Relaxed structures: La5Ga2

Films of La5Ga2 were cut with (010), (100) or (110) faces. Each has the bulk's composition, and bare surfaces. The in-plane lattice was held at the bulk's, and all atoms relaxed.

La5Ga2 (Ibam), relaxed in PBEsol:
{"group": "Ibam", "cell": {"a": 7.932, "b": 15.034, "c": 6.711}, "sites": [["Ga", "8j", 0.2354, 0.3757, 0], ["La", "4a", 0, 0, 0.25], ["La", "8g", 0, 0.2423, 0.25], ["La", "8j", 0.1603, 0.4213, 0.5]]}

The (010) surface of La5Ga2 (Ibam), 15.0 Å film, relaxed in r2SCAN:
28
Lattice="8.1418 0 0 0 6.8302 0 0 0 27.798" pbc="T T F"
La 4.071 1.708 6.643
La 4.071 5.123 6.643
Ga 6.062 0 8.254
Ga 2.08 3.415 8.254
La 1.076 0 8.581
La 7.066 3.415 8.581
La 4.071 1.708 10.216
La 4.071 5.123 10.216
La 6.966 0 11.218
La 1.176 3.415 11.218
Ga 1.877 0 11.888
Ga 6.265 3.415 11.888
La 4.071 1.708 13.769
La 4.071 5.123 13.769
La 0 1.708 14.03
La 0 5.123 14.03
Ga 5.948 0 15.91
Ga 2.194 3.415 15.91
La 2.895 0 16.58
La 5.247 3.415 16.58
La 0 1.708 17.582
La 0 5.123 17.582
La 5.147 0 19.217
La 2.995 3.415 19.217
Ga 1.991 0 19.544
Ga 6.151 3.415 19.544
La 0 1.708 21.155
La 0 5.123 21.155

The (010) surface of La5Ga2 (Ibam), 15.0 Å film, relaxed in PBEsol:
28
Lattice="7.932 0 0 0 6.711 0 0 0 27.798" pbc="T T F"
La 3.966 1.678 6.773
La 3.966 5.033 6.773
Ga 5.929 0 8.368
Ga 2.003 3.355 8.368
La 1.094 0 8.72
La 6.838 3.355 8.72
La 3.966 1.678 10.271
La 3.966 5.033 10.271
La 6.73 0 11.333
La 1.202 3.355 11.333
Ga 1.839 0 11.941
Ga 6.092 3.355 11.941
La 3.966 1.678 13.785
La 3.966 5.033 13.785
La 0 1.678 14.013
La 0 5.033 14.013
Ga 5.805 0 15.858
Ga 2.127 3.355 15.858
La 2.764 0 16.465
La 5.168 3.355 16.465
La 0 1.678 17.527
La 0 5.033 17.527
La 5.06 0 19.078
La 2.872 3.355 19.078
Ga 1.963 0 19.43
Ga 5.969 3.355 19.43
La 0 1.678 21.025
La 0 5.033 21.025

The (100) surface of La5Ga2 (Ibam), 7.9 Å film, relaxed in r2SCAN:
28
Lattice="15.2959 0 0 0 6.8302 0 0 0 20.7002" pbc="T T F"
La 1.186 0 6.801
Ga 13.477 0 6.753
Ga 1.819 3.415 6.753
La 14.11 3.415 6.801
La 3.942 1.663 8.34
La 11.354 1.752 8.34
La 11.354 5.079 8.34
La 3.942 5.167 8.34
La 7.648 1.708 8.461
La 7.648 5.123 8.461
La 14.099 0 9.658
La 1.197 3.415 9.658
Ga 1.929 0 10.235
Ga 13.367 3.415 10.235
Ga 9.577 0 10.465
Ga 5.719 3.415 10.465
La 6.451 0 11.042
La 8.845 3.415 11.042
La 0 1.708 12.24
La 0 5.123 12.24
La 11.589 1.663 12.36
La 3.706 1.752 12.36
La 3.706 5.079 12.36
La 11.589 5.167 12.36
Ga 5.829 0 13.947
La 8.834 0 13.899
La 6.462 3.415 13.899
Ga 9.467 3.415 13.947

The (100) surface of La5Ga2 (Ibam), 7.9 Å film, relaxed in PBEsol:
28
Lattice="15.0334 0 0 0 6.711 0 0 0 20.7002" pbc="T T F"
Ga 13.127 0 6.777
Ga 1.906 3.355 6.777
La 1.122 0 7.011
La 13.912 3.355 7.011
La 3.965 1.609 8.375
La 11.068 1.746 8.375
La 11.068 4.965 8.375
La 3.965 5.102 8.375
La 7.517 1.678 8.575
La 7.517 5.033 8.575
La 13.802 0 9.627
La 1.231 3.355 9.627
Ga 1.912 0 10.179
Ga 13.121 3.355 10.179
Ga 9.429 0 10.521
Ga 5.605 3.355 10.521
La 6.286 0 11.073
La 8.748 3.355 11.073
La 0 1.678 12.125
La 0 5.033 12.125
La 11.482 1.609 12.325
La 3.552 1.746 12.325
La 3.552 4.965 12.325
La 11.482 5.102 12.325
La 8.639 0 13.689
La 6.395 3.355 13.689
Ga 5.61 0 13.923
Ga 9.423 3.355 13.923

The (110) surface of La5Ga2 (Ibam), 14.0 Å film, relaxed in r2SCAN:
28
Lattice="6.8302 0 0 -3.4151 8.6639 0 0 0 25.8867" pbc="T T F"
La 0 3.66 6.223
Ga 3.415 4.472 6.785
La 3.415 1.469 7.338
La -1.825 7.082 7.708
La 1.825 7.082 7.708
Ga 0 1.248 8.114
La 1.657 3.79 9.336
La 5.173 3.79 9.336
Ga 0 6.51 10.4
La 1.704 0.522 10.963
La 5.127 0.522 10.963
La 3.415 6.084 11.316
Ga 3.415 2.992 12.242
La 0 3.975 12.38
La 0 7.349 13.506
Ga 3.415 8.331 13.645
La 3.415 5.24 14.571
La 1.712 2.138 14.924
La 5.119 2.138 14.924
Ga 0 4.814 15.486
La -1.657 7.534 16.551
La 1.657 7.534 16.551
Ga 3.415 1.412 17.773
La 1.825 4.242 18.178
La 5.005 4.242 18.178
La 0 1.191 18.549
Ga 3.415 6.852 19.102
La 0 7.664 19.664

The (110) surface of La5Ga2 (Ibam), 14.0 Å film, relaxed in PBEsol:
28
Lattice="6.711 0 0 -3.3555 8.4988 0 0 0 25.8867" pbc="T T F"
La 0 3.698 6.467
Ga 3.355 4.413 6.935
La 3.355 1.427 7.53
La -1.772 6.962 7.813
La 1.772 6.962 7.813
Ga 0 1.231 8.244
La 1.646 3.728 9.483
La 5.065 3.728 9.483
Ga 0 6.37 10.45
La 1.673 0.512 10.989
La 5.038 0.512 10.989
La 3.355 5.966 11.297
Ga 3.355 2.929 12.271
La 0 3.843 12.404
La 0 7.265 13.483
Ga 3.355 8.179 13.615
La 3.355 5.142 14.589
La 1.683 2.097 14.898
La 5.028 2.097 14.898
Ga 0 4.738 15.437
La -1.646 7.38 16.403
La 1.646 7.38 16.403
Ga 3.355 1.379 17.643
La 1.772 4.146 18.074
La 4.939 4.146 18.074
La 0 1.183 18.356
Ga 3.355 6.696 18.951
La 0 7.41 19.419
